Relaxed structures: SnGe3Se2Te2

In SnGe3Se2Te2, every Sn atom was replaced by Fe, Ni or Pb. Each began in the structure of SnGe3Se2Te2, and the atoms and the lattice relaxed within its symmetry.

SnGe3Se2Te2 (Cm), relaxed in PBEsol (our DFT code):
{"group": "Cm", "cell": {"a": 13.876, "b": 4.119, "c": 7.15, "beta": 99.65}, "sites": [["Ge", "2a", 0.0009, 0, 0.9942], ["Ge", "2a", 0.004, 0.5, 0.4851], ["Ge", "2a", 0.2709, 0.5, 0.2476], ["Se", "2a", 0.3708, 0, 0.1219], ["Se", "2a", 0.3753, 0.5, 0.5916], ["Sn", "2a", 0.2674, 0, 0.7439], ["Te", "2a", 0.1125, 0.5, 0.8603], ["Te", "2a", 0.1192, 0, 0.3503]]}

SnGe3Se2Te2 (Cm), relaxed in SG4 (VASP):
{"group": "Cm", "cell": {"a": 13.672, "b": 4.098, "c": 7.128, "beta": 99.99}, "sites": [["Ge", "2a", 0.0026, 0.5, 0.4842], ["Ge", "2a", 0.2687, 0.5, 0.2456], ["Ge", "2a", 0.4977, 0.5, 0.9921], ["Se", "2a", 0.3725, 0, 0.1243], ["Se", "2a", 0.378, 0.5, 0.5928], ["Sn", "2a", 0.2666, 0, 0.7428], ["Te", "2a", 0.1139, 0.5, 0.8633], ["Te", "2a", 0.121, 0, 0.35]]}

SnGe3Se2Te2 (Cm), relaxed in r2SCAN (our DFT code):
{"group": "Cm", "cell": {"a": 14.831, "b": 4.134, "c": 7.172, "beta": 99.23}, "sites": [["Ge", "2a", 0.0091, 0, 0.9921], ["Ge", "2a", 0.011, 0.5, 0.4857], ["Ge", "2a", 0.2778, 0.5, 0.249], ["Se", "2a", 0.364, 0, 0.1215], ["Se", "2a", 0.3669, 0.5, 0.5938], ["Sn", "2a", 0.27, 0, 0.7421], ["Te", "2a", 0.1091, 0.5, 0.8581], ["Te", "2a", 0.1131, 0, 0.3527]]}

SnGe3Se2Te2 (Cm), relaxed in HSE06 (our DFT code):
{"group": "Cm", "cell": {"a": 14.644, "b": 4.129, "c": 7.169, "beta": 99.35}, "sites": [["Ge", "2a", 0.0076, 0, 0.9919], ["Ge", "2a", 0.0095, 0.5, 0.485], ["Ge", "2a", 0.2769, 0.5, 0.2486], ["Se", "2a", 0.3653, 0, 0.1225], ["Se", "2a", 0.3686, 0.5, 0.5938], ["Sn", "2a", 0.27, 0, 0.7419], ["Te", "2a", 0.1094, 0.5, 0.8589], ["Te", "2a", 0.1137, 0, 0.3523]]}

SnGe3Se2Te2 (Cm), relaxed in HISS (our DFT code) (doubtful: it relaxed to a cell whose proportions differ from the given one's by over 8%):
{"group": "Cm", "cell": {"a": 14.968, "b": 4.103, "c": 7.122, "beta": 99.11}, "sites": [["Ge", "2a", 0.0097, 0, 0.992], ["Ge", "2a", 0.0121, 0.5, 0.4865], ["Ge", "2a", 0.2786, 0.5, 0.2492], ["Se", "2a", 0.3633, 0, 0.1211], ["Se", "2a", 0.3661, 0.5, 0.5939], ["Sn", "2a", 0.2712, 0, 0.7422], ["Te", "2a", 0.1081, 0.5, 0.858], ["Te", "2a", 0.1119, 0, 0.3522]]}

FeGe3Se2Te2 (Cm), spin-polarized, not the ground state, relaxed in HSE06 (our DFT code) (doubtful: it relaxed to a cell whose proportions differ from the given one's by over 8%):
{"group": "Cm", "cell": {"a": 14.405, "b": 4.06, "c": 6.925, "beta": 101.44}, "sites": [["Fe", "2a", 0.2806, 0, 0.7301], ["Ge", "2a", 0.0067, 0, 0.9818], ["Ge", "2a", 0.0087, 0.5, 0.4846], ["Ge", "2a", 0.2705, 0.5, 0.241], ["Se", "2a", 0.3537, 0, 0.0989], ["Se", "2a", 0.3619, 0.5, 0.6135], ["Te", "2a", 0.1151, 0.5, 0.8623], ["Te", "2a", 0.1238, 0, 0.383]]}

NiGe3Se2Te2 (Cm), relaxed in HISS (our DFT code) (doubtful: it relaxed to a cell whose proportions differ from the given one's by over 8%):
{"group": "Cm", "cell": {"a": 14.509, "b": 4.103, "c": 6.91, "beta": 103.38}, "sites": [["Ge", "2a", 0.0001, 0.5, 0.5185], ["Ge", "2a", 0.2451, 0.5, 0.2566], ["Ge", "2a", 0.4645, 0.5, 0.9808], ["Ni", "2a", 0.2381, 0, 0.7534], ["Se", "2a", 0.3612, 0, 0.0386], ["Se", "2a", 0.4072, 0.5, 0.6108], ["Te", "2a", 0.1506, 0, 0.3936], ["Te", "2a", 0.1542, 0.5, 0.8427]]}

PbGe3Se2Te2 (Cm), relaxed in SG4 (VASP):
{"group": "Cm", "cell": {"a": 13.727, "b": 4.12, "c": 7.228, "beta": 100.06}, "sites": [["Ge", "2a", 0.004, 0, 0.0016], ["Ge", "2a", 0.2306, 0, 0.7524], ["Ge", "2a", 0.4974, 0, 0.517], ["Pb", "2a", 0.2335, 0.5, 0.2545], ["Se", "2a", 0.1187, 0, 0.4189], ["Se", "2a", 0.1251, 0.5, 0.8683], ["Te", "2a", 0.3785, 0.5, 0.655], ["Te", "2a", 0.3911, 0, 0.1372]]}

PbGe3Se2Te2 (Cm), relaxed in r2SCAN (our DFT code):
{"group": "Cm", "cell": {"a": 14.949, "b": 4.162, "c": 7.244, "beta": 99.0}, "sites": [["Ge", "2a", 0.0082, 0, 0.9951], ["Ge", "2a", 0.0082, 0.5, 0.4821], ["Ge", "2a", 0.2818, 0.5, 0.2537], ["Pb", "2a", 0.2697, 0, 0.7433], ["Se", "2a", 0.3672, 0, 0.13], ["Se", "2a", 0.3706, 0.5, 0.5858], ["Te", "2a", 0.1043, 0.5, 0.8547], ["Te", "2a", 0.1109, 0, 0.3503]]}

PbGe3Se2Te2 (Cm), relaxed in HSE06 (our DFT code):
{"group": "Cm", "cell": {"a": 14.725, "b": 4.16, "c": 7.241, "beta": 99.15}, "sites": [["Ge", "2a", 0.0067, 0, 0.9954], ["Ge", "2a", 0.0072, 0.5, 0.4818], ["Ge", "2a", 0.2801, 0.5, 0.253], ["Pb", "2a", 0.2691, 0, 0.7432], ["Se", "2a", 0.3683, 0, 0.1303], ["Se", "2a", 0.3722, 0.5, 0.5856], ["Te", "2a", 0.1052, 0.5, 0.8562], ["Te", "2a", 0.1122, 0, 0.3495]]}

PbGe3Se2Te2 (Cm), relaxed in HISS (our DFT code):
{"group": "Cm", "cell": {"a": 14.996, "b": 4.134, "c": 7.198, "beta": 99.1}, "sites": [["Ge", "2a", 0.0088, 0.5, 0.4829], ["Ge", "2a", 0.0089, 0, 0.9938], ["Ge", "2a", 0.2822, 0.5, 0.2534], ["Pb", "2a", 0.2699, 0, 0.7422], ["Se", "2a", 0.3667, 0, 0.1296], ["Se", "2a", 0.3699, 0.5, 0.5868], ["Te", "2a", 0.1046, 0.5, 0.8556], ["Te", "2a", 0.11, 0, 0.3507]]}

NiGe3Se2Te2 (Cm), held on the lattice of SnGe3Se2Te2, relaxed in PBEsol (our DFT code) (doubtful):
{"group": "Cm", "cell": {"a": 13.955, "b": 4.11, "c": 7.148, "beta": 99.96}, "sites": [["Ge", "2a", 0.2523, 0.5, 0.2539], ["Ge", "2a", 0.4709, 0.5, 0.9636], ["Ge", "2a", 0.5, 0, 0.5229], ["Ni", "2a", 0.2355, 0, 0.7586], ["Se", "2a", 0.3605, 0, 0.0273], ["Se", "2a", 0.3969, 0.5, 0.6098], ["Te", "2a", 0.1493, 0.5, 0.8516], ["Te", "2a", 0.1556, 0, 0.4074]]}

NiGe3Se2Te2 (Cm), held on the lattice of SnGe3Se2Te2, relaxed in r2SCAN (our DFT code):
{"group": "Cm", "cell": {"a": 14.846, "b": 4.134, "c": 7.16, "beta": 99.03}, "sites": [["Ge", "2a", 0.0154, 0.5, 0.5423], ["Ge", "2a", 0.2506, 0.5, 0.2573], ["Ge", "2a", 0.4543, 0.5, 0.9581], ["Ni", "2a", 0.2215, 0, 0.7612], ["Se", "2a", 0.3505, 0, 0.9975], ["Se", "2a", 0.4157, 0.5, 0.6049], ["Te", "2a", 0.1496, 0.5, 0.8677], ["Te", "2a", 0.1634, 0, 0.4058]]}

NiGe3Se2Te2 (Cm), held on the lattice of SnGe3Se2Te2, relaxed in HSE06 (our DFT code):
{"group": "Cm", "cell": {"a": 14.645, "b": 4.131, "c": 7.16, "beta": 99.22}, "sites": [["Ge", "2a", 0.0131, 0.5, 0.5477], ["Ge", "2a", 0.2468, 0.5, 0.2548], ["Ge", "2a", 0.4553, 0.5, 0.967], ["Ni", "2a", 0.2344, 0, 0.7448], ["Se", "2a", 0.3489, 0, 0.0106], ["Se", "2a", 0.4124, 0.5, 0.6165], ["Te", "2a", 0.153, 0, 0.3991], ["Te", "2a", 0.1571, 0.5, 0.8546]]}

NiGe3Se2Te2 (Cm), held on the lattice of SnGe3Se2Te2, relaxed in HISS (our DFT code):
{"group": "Cm", "cell": {"a": 14.95, "b": 4.107, "c": 7.115, "beta": 98.97}, "sites": [["Ge", "2a", 0.0152, 0.5, 0.551], ["Ge", "2a", 0.2439, 0.5, 0.2508], ["Ge", "2a", 0.4511, 0.5, 0.9738], ["Ni", "2a", 0.2344, 0, 0.741], ["Se", "2a", 0.3465, 0, 0.0063], ["Se", "2a", 0.4184, 0.5, 0.6232], ["Te", "2a", 0.1537, 0, 0.3962], ["Te", "2a", 0.1578, 0.5, 0.8526]]}
